Relaxed structures: MgHfZrAg

In MgHfZrAg, every Zr atom was replaced by Ti, Y or Nb. Each began in the structure of MgHfZrAg, and the atoms and the lattice relaxed within its symmetry.

MgHfZrAg (P4mm), relaxed in PBEsol (VASP):
{"group": "P4mm", "cell": {"a": 3.152, "c": 8.191}, "sites": [["Ag", "1b", 0.5, 0.5, 0.2151], ["Hf", "1a", 0, 0, 0.4533], ["Mg", "1a", 0, 0, 0.0008], ["Zr", "1b", 0.5, 0.5, 0.7086]]}

MgHfZrAg (P4mm), relaxed in TM (VASP):
{"group": "P4mm", "cell": {"a": 3.168, "c": 8.18}, "sites": [["Ag", "1b", 0.5, 0.5, 0.2141], ["Hf", "1a", 0, 0, 0.4529], ["Mg", "1a", 0, 0, 0.0009], ["Zr", "1b", 0.5, 0.5, 0.7099]]}

MgHfTiAg (P4mm), relaxed in PBEsol (VASP):
{"group": "P4mm", "cell": {"a": 3.053, "c": 8.067}, "sites": [["Ag", "1b", 0.5, 0.5, 0.2135], ["Hf", "1a", 0, 0, 0.4692], ["Mg", "1a", 0, 0, 0.9858], ["Ti", "1b", 0.5, 0.5, 0.7094]]}

MgHfTiAg (P4mm), relaxed in TM (VASP):
{"group": "P4mm", "cell": {"a": 3.061, "c": 8.083}, "sites": [["Ag", "1b", 0.5, 0.5, 0.2125], ["Hf", "1a", 0, 0, 0.4689], ["Mg", "1a", 0, 0, 0.9851], ["Ti", "1b", 0.5, 0.5, 0.7113]]}

MgHfYAg (P4mm), relaxed in PBEsol (VASP):
{"group": "P4mm", "cell": {"a": 3.246, "c": 8.468}, "sites": [["Ag", "1b", 0.5, 0.5, 0.2201], ["Hf", "1a", 0, 0, 0.4377], ["Mg", "1a", 0, 0, 0.0148], ["Y", "1b", 0.5, 0.5, 0.7052]]}

MgHfYAg (P4mm), relaxed in TM (VASP):
{"group": "P4mm", "cell": {"a": 3.258, "c": 8.491}, "sites": [["Ag", "1b", 0.5, 0.5, 0.2181], ["Hf", "1a", 0, 0, 0.4368], ["Mg", "1a", 0, 0, 0.0143], ["Y", "1b", 0.5, 0.5, 0.7086]]}

MgHfNbAg (P4mm), unstable to distortion according to a learned potential, relaxed in PBEsol (VASP):
{"group": "P4mm", "cell": {"a": 2.949, "c": 8.57}, "sites": [["Ag", "1b", 0.5, 0.5, 0.2117], ["Hf", "1a", 0, 0, 0.4642], ["Mg", "1a", 0, 0, 0.9837], ["Nb", "1b", 0.5, 0.5, 0.7181]]}

MgHfNbAg (P4mm), unstable to distortion according to a learned potential, relaxed in TM (VASP):
{"group": "P4mm", "cell": {"a": 2.963, "c": 8.567}, "sites": [["Ag", "1b", 0.5, 0.5, 0.211], ["Hf", "1a", 0, 0, 0.464], ["Mg", "1a", 0, 0, 0.9833], ["Nb", "1b", 0.5, 0.5, 0.7195]]}

MgHfYAg (P4mm), held on the lattice of MgHfZrAg, relaxed in r2SCAN (VASP):
{"group": "P4mm", "cell": {"a": 3.193, "c": 8.195}, "sites": [["Ag", "1b", 0.5, 0.5, 0.2102], ["Hf", "1a", 0, 0, 0.4387], ["Mg", "1a", 0, 0, 0.0135], ["Y", "1b", 0.5, 0.5, 0.7154]]}

MgHfYAg (P4mm), held on the lattice of MgHfZrAg, relaxed in PBEsol (VASP):
{"group": "P4mm", "cell": {"a": 3.152, "c": 8.19}, "sites": [["Ag", "1b", 0.5, 0.5, 0.2119], ["Hf", "1a", 0, 0, 0.441], ["Mg", "1a", 0, 0, 0.0112], ["Y", "1b", 0.5, 0.5, 0.7137]]}

MgHfYAg (P4mm), held on the lattice of MgHfZrAg, relaxed in TM (VASP):
{"group": "P4mm", "cell": {"a": 3.168, "c": 8.18}, "sites": [["Ag", "1b", 0.5, 0.5, 0.2103], ["Hf", "1a", 0, 0, 0.4396], ["Mg", "1a", 0, 0, 0.0115], ["Y", "1b", 0.5, 0.5, 0.7164]]}
